Relaxed structures: MgLaCoAl2

One point defect at a time was put into MgLaCoAl2: Al vacancy; Al-on-La antisite. The perfect cell has 30 atoms. Its lattice was held, and the atoms relaxed.

MgLaCoAl2 (P4/mmm), relaxed in SOGGA (VASP):
{"group": "P4/mmm", "cell": {"a": 4.545, "c": 4.716}, "sites": [["Al", "2e", 0, 0.5, 0.5], ["Co", "1d", 0.5, 0.5, 0.5], ["La", "1a", 0, 0, 0], ["Mg", "1c", 0.5, 0.5, 0]]}

MgLaCoAl2 (P4/mmm), relaxed in LDA (CP2K):
{"group": "P4/mmm", "cell": {"a": 4.516, "c": 4.72}, "sites": [["Al", "2e", 0, 0.5, 0.5], ["Co", "1d", 0.5, 0.5, 0.5], ["La", "1a", 0, 0, 0], ["Mg", "1c", 0.5, 0.5, 0]]}

A neutral Al vacancy in MgLaCoAl2 (P4/mmm), 30-atom cell, relaxed in r2SCAN (our DFT code):
{"group": "C2/m", "cell": {"a": 13.204, "b": 9.146, "c": 10.565, "beta": 110.51}, "sites": [["Al", "2c", 0, 0, 0.5], ["Al", "4g", 0, 0.2493, 0], ["Al", "4i", 0.1653, 0, 0.1736], ["Al", "4i", 0.1669, 0.5, 0.1672], ["Al", "8j", 0.1751, 0.2511, 0.6711], ["Co", "2a", 0, 0, 0], ["Co", "2b", 0, 0.5, 0], ["Co", "4i", 0.166, 0.5, 0.6671], ["Co", "4i", 0.1671, 0, 0.6658], ["La", "4e", 0.25, 0.25, 0], ["La", "8j", 0.0766, 0.264, 0.3404], ["Mg", "4i", 0.0786, 0, 0.8286], ["Mg", "4i", 0.0915, 0.5, 0.8414], ["Mg", "4i", 0.2383, 0, 0.4868]]}

A neutral Al vacancy in MgLaCoAl2 (P4/mmm), 30-atom cell, relaxed in PBEsol (our DFT code):
{"group": "C2/m", "cell": {"a": 13.129, "b": 9.104, "c": 10.498, "beta": 110.4}, "sites": [["Al", "2c", 0, 0, 0.5], ["Al", "4g", 0, 0.2494, 0], ["Al", "4i", 0.1666, 0.5, 0.1674], ["Al", "4i", 0.1673, 0, 0.1761], ["Al", "8j", 0.1767, 0.2508, 0.6715], ["Co", "2a", 0, 0, 0], ["Co", "2b", 0, 0.5, 0], ["Co", "4i", 0.1603, 0.5, 0.6619], ["Co", "4i", 0.1673, 0, 0.6658], ["La", "4e", 0.25, 0.25, 0], ["La", "8j", 0.0753, 0.2664, 0.3417], ["Mg", "4i", 0.0778, 0, 0.8277], ["Mg", "4i", 0.0924, 0.5, 0.8426], ["Mg", "4i", 0.2371, 0, 0.4853]]}

A neutral Al vacancy in MgLaCoAl2 (P4/mmm), 30-atom cell, relaxed in SOGGA (VASP):
{"group": "C2/m", "cell": {"a": 13.099, "b": 9.089, "c": 10.47, "beta": 110.34}, "sites": [["Al", "2c", 0, 0, 0.5], ["Al", "4g", 0, 0.2494, 0], ["Al", "4i", 0.1665, 0.5, 0.1675], ["Al", "4i", 0.1689, 0, 0.1778], ["Al", "8j", 0.178, 0.2508, 0.6721], ["Co", "2a", 0, 0, 0], ["Co", "2b", 0, 0.5, 0], ["Co", "4i", 0.1552, 0.5, 0.6572], ["Co", "4i", 0.1674, 0, 0.6657], ["La", "4e", 0.25, 0.25, 0], ["La", "8j", 0.0746, 0.2673, 0.3421], ["Mg", "4i", 0.0776, 0, 0.8273], ["Mg", "4i", 0.0932, 0.5, 0.8436], ["Mg", "4i", 0.2365, 0, 0.4844]]}

A neutral Al vacancy in MgLaCoAl2 (P4/mmm), 30-atom cell, relaxed in LDA (CP2K):
{"group": "C2/m", "cell": {"a": 13.065, "b": 9.033, "c": 10.465, "beta": 110.7}, "sites": [["Al", "2c", 0, 0, 0.5], ["Al", "4g", 0, 0.2495, 0], ["Al", "4i", 0.1665, 0.5, 0.1677], ["Al", "4i", 0.1667, 0, 0.1741], ["Al", "8j", 0.174, 0.2509, 0.6701], ["Co", "2a", 0, 0, 0], ["Co", "2b", 0, 0.5, 0], ["Co", "4i", 0.164, 0.5, 0.6649], ["Co", "4i", 0.1669, 0, 0.6663], ["La", "4e", 0.25, 0.25, 0], ["La", "8j", 0.0769, 0.2624, 0.3401], ["Mg", "4i", 0.0794, 0, 0.83], ["Mg", "4i", 0.09, 0.5, 0.8398], ["Mg", "4i", 0.2409, 0, 0.4897]]}

A neutral Al-on-La antisite in MgLaCoAl2 (P4/mmm), 30-atom cell, relaxed in r2SCAN (our DFT code):
{"group": "C2/m", "cell": {"a": 13.204, "b": 9.146, "c": 10.565, "beta": 110.51}, "sites": [["Al", "2a", 0, 0, 0], ["Al", "4f", 0.25, 0.25, 0.5], ["Al", "4i", 0.0742, 0, 0.3144], ["Al", "4i", 0.0858, 0.5, 0.3406], ["Al", "4i", 0.2299, 0, 0.9931], ["Al", "8j", 0.0781, 0.2242, 0.8425], ["Co", "4e", 0.25, 0.25, 0], ["Co", "8j", 0.084, 0.2533, 0.3356], ["La", "2b", 0, 0.5, 0], ["La", "4i", 0.1621, 0.5, 0.6734], ["La", "4i", 0.1749, 0, 0.6673], ["Mg", "4h", 0, 0.2444, 0.5], ["Mg", "8j", 0.1519, 0.2265, 0.1527]]}

A neutral Al-on-La antisite in MgLaCoAl2 (P4/mmm), 30-atom cell, relaxed in PBEsol (our DFT code):
{"group": "C2/m", "cell": {"a": 13.129, "b": 9.104, "c": 10.498, "beta": 110.4}, "sites": [["Al", "2a", 0, 0, 0], ["Al", "4f", 0.25, 0.25, 0.5], ["Al", "4i", 0.0759, 0, 0.3192], ["Al", "4i", 0.0829, 0.5, 0.3364], ["Al", "4i", 0.2364, 0, 0.9956], ["Al", "8j", 0.0798, 0.2315, 0.8395], ["Co", "4e", 0.25, 0.25, 0], ["Co", "8j", 0.084, 0.2524, 0.3354], ["La", "2b", 0, 0.5, 0], ["La", "4i", 0.1622, 0.5, 0.6689], ["La", "4i", 0.1762, 0, 0.6681], ["Mg", "4h", 0, 0.2427, 0.5], ["Mg", "8j", 0.1535, 0.2287, 0.1542]]}

A neutral Al-on-La antisite in MgLaCoAl2 (P4/mmm), 30-atom cell, relaxed in SOGGA (VASP):
{"group": "C2/m", "cell": {"a": 13.099, "b": 9.089, "c": 10.47, "beta": 110.34}, "sites": [["Al", "2a", 0, 0, 0], ["Al", "4f", 0.25, 0.25, 0.5], ["Al", "4i", 0.0758, 0, 0.3187], ["Al", "4i", 0.083, 0.5, 0.3364], ["Al", "4i", 0.2361, 0, 0.9954], ["Al", "8j", 0.0797, 0.2311, 0.8396], ["Co", "4e", 0.25, 0.25, 0], ["Co", "8j", 0.084, 0.2525, 0.3355], ["La", "2b", 0, 0.5, 0], ["La", "4i", 0.1622, 0.5, 0.6692], ["La", "4i", 0.176, 0, 0.6678], ["Mg", "4h", 0, 0.2428, 0.5], ["Mg", "8j", 0.1537, 0.2291, 0.1544]]}
